Cubic MnCoPtAl from first principles

The starting structure is a calculated one from the Open Quantum Materials Database.

VASP relaxed the cell in PBEsol, with PBE PAW potentials (Al, Mn_pv, Co, Pt), a 500 eV cutoff, Gaussian smearing of 0.1 eV. A copy was also relaxed with the machine-learned potential SevenNet-l3i5.

Computing times, on virtual CPUs of a shared Intel Xeon server
Method | k-points | One run
PBEsol (VASP) | 11×11×11 | not given
OFR2 (VASP) | 11×11×11 | not given
TPSS (Quantum ESPRESSO) | 11×11×11 | 12 min on 12 CPUs
SevenNet-l3i5 | n/a | under 1 s on 1 CPU
PBEsol+DMFT (w2dynamics) | 12×12×12 | not given
One run is the wall time to compute the 4-atom cell from scratch, at fixed geometry with those k-points, plus any analysis of its bands, orbitals and charges, which differs between methods. DMFT's k-points and times are for primitive cells, which can have fewer atoms, and one run covers its bands and all the iterations of its loop.

The formation energy's elemental references include antiferromagnetic fcc Mn. The orbital moments come from the runs for the magnetic anisotropy, which add spin-orbit coupling to each method's collinear density on a finer k-mesh than the one listed (in the first method, 13×13×13), with the spins along a cube axis. The element is Mn. Such a moment is a mean over its atoms, is positive along an atom's spin, and counts only what lies near the atom, in a way that differs between programs. In tests, PBEsol's were about right for Ni, but 25 to 40% below the measured ones for Fe and Co. Bulk MnCoPtAl was computed with parallel spins. At its relaxed geometry under PBEsol, one antiparallel start ends about 135 meV per magnetic atom higher, and no other order was tried.

The crystal is cubic (F-43m). Its primitive cell in JSON:
{"lattice_angstrom": [[-2.9556, -2.0899, -2.0899], [0.0, -4.1798, 0.0], [-2.9556, -2.0899, 2.0899]], "species": ["Al", "Mn", "Co", "Pt"], "fractional": [[0.5, 0.5, 0.5], [0.0, 0.0, 0.0], [0.75, 0.75, 0.75], [0.25, 0.25, 0.25]]}

Formation energy (eV/atom): PBEsol gives −0.518, SevenNet-l3i5 gives −0.567
Spin moment per atom (μB): PBEsol gives 1.25
Volume per atom (Å³): PBEsol gives 12.91, SevenNet-l3i5 gives 13.34
Orbital moment of the most magnetic element (μB): PBEsol gives 0.028

It has no band gap in PBEsol, and the states at the Fermi level are mainly Co d and Mn d. Dynamical mean-field theory (PBEsol+DMFT in w2dynamics; U = 7.3 eV and J = 0.88 eV on Co d; U = 6 eV and J = 0.76 eV on Mn d) describes the paramagnet at 600 K. Such results depend on U and J. The paramagnet is a bad metal, in which d electrons of Mn scatter too strongly to form quasiparticles, so it has no mass enhancement. It has unscreened d moments of up to 3.6 μB.

At 0 K, PBEsol finds no imaginary vibration at the zone centre, though SevenNet-l3i5 finds a vibration that is very soft or unstable.